Relaxed structures: MgZnTe2

In MgZnTe2, one Te atom in 16 was replaced by Cl, As or Sb. All runs used one cell of 32 atoms, in which the atoms and the lattice relaxed.

Cl substituting for Te in MgZnTe2 (P-4m2), 1 in 16, relaxed in r2SCAN (VASP):
{"group": "Fmm2", "cell": {"a": 17.556, "b": 18.023, "c": 12.635}, "sites": [["Cl", "4a", 0, 0, 0.7297], ["Mg", "8d", 0.1171, 0, 0.6255], ["Mg", "8d", 0.1267, 0, 0.1271], ["Mg", "16e", 0.1269, 0.2495, 0.6234], ["Te", "4a", 0, 0, 0.258], ["Te", "8b", 0.25, 0.25, 0.2601], ["Te", "8c", 0, 0.247, 0.2551], ["Te", "8d", 0.2447, 0, 0.757], ["Te", "16e", 0.1244, 0.1241, 0.4948], ["Te", "16e", 0.1263, 0.1241, 0.9951], ["Zn", "8c", 0, 0.1237, 0.3733], ["Zn", "8c", 0, 0.1407, 0.886], ["Zn", "16e", 0.2492, 0.1242, 0.3727]]}

Cl substituting for Te in MgZnTe2 (P-4m2), 1 in 16, relaxed in PBEsol (VASP):
{"group": "Fmm2", "cell": {"a": 17.442, "b": 17.895, "c": 12.579}, "sites": [["Cl", "4a", 0, 0, 0.7398], ["Mg", "8d", 0.116, 0, 0.6285], ["Mg", "8d", 0.1263, 0, 0.1262], ["Mg", "16e", 0.1271, 0.2499, 0.6226], ["Te", "4a", 0, 0, 0.259], ["Te", "8b", 0.25, 0.25, 0.2613], ["Te", "8c", 0, 0.2463, 0.2551], ["Te", "8d", 0.2454, 0, 0.7575], ["Te", "16e", 0.1242, 0.1235, 0.4948], ["Te", "16e", 0.1261, 0.1238, 0.9927], ["Zn", "8c", 0, 0.1237, 0.3738], ["Zn", "8c", 0, 0.1392, 0.8824], ["Zn", "16e", 0.2485, 0.1239, 0.3728]]}

As substituting for Te in MgZnTe2 (P-4m2), 1 in 16, relaxed in r2SCAN (VASP):
{"group": "Fmm2", "cell": {"a": 17.609, "b": 17.634, "c": 12.621}, "sites": [["As", "4a", 0, 0, 0.7575], ["Mg", "8d", 0.116, 0, 0.6332], ["Mg", "8d", 0.126, 0, 0.1241], ["Mg", "16e", 0.1239, 0.2498, 0.1247], ["Te", "4a", 0, 0, 0.257], ["Te", "8b", 0.25, 0.25, 0.2574], ["Te", "8c", 0, 0.2479, 0.7594], ["Te", "8d", 0.2481, 0, 0.7571], ["Te", "16e", 0.1237, 0.1247, 0.9912], ["Te", "16e", 0.1247, 0.1236, 0.4944], ["Zn", "8c", 0, 0.1134, 0.8641], ["Zn", "8c", 0, 0.1256, 0.3753], ["Zn", "16e", 0.2498, 0.1246, 0.8759]]}

As substituting for Te in MgZnTe2 (P-4m2), 1 in 16, relaxed in PBEsol (VASP):
{"group": "Fmm2", "cell": {"a": 17.491, "b": 17.5, "c": 12.607}, "sites": [["As", "4a", 0, 0, 0.4917], ["Mg", "8c", 0, 0.1158, 0.6168], ["Mg", "8c", 0, 0.1259, 0.1258], ["Mg", "16e", 0.2498, 0.1241, 0.1252], ["Te", "4a", 0, 0, 0.9918], ["Te", "8b", 0.25, 0.25, 0.4915], ["Te", "8c", 0, 0.2481, 0.4924], ["Te", "8d", 0.2478, 0, 0.4898], ["Te", "16e", 0.1235, 0.1249, 0.7568], ["Te", "16e", 0.1248, 0.1234, 0.26], ["Zn", "8d", 0.1139, 0, 0.3855], ["Zn", "8d", 0.1259, 0, 0.8744], ["Zn", "16e", 0.1244, 0.2496, 0.3739]]}
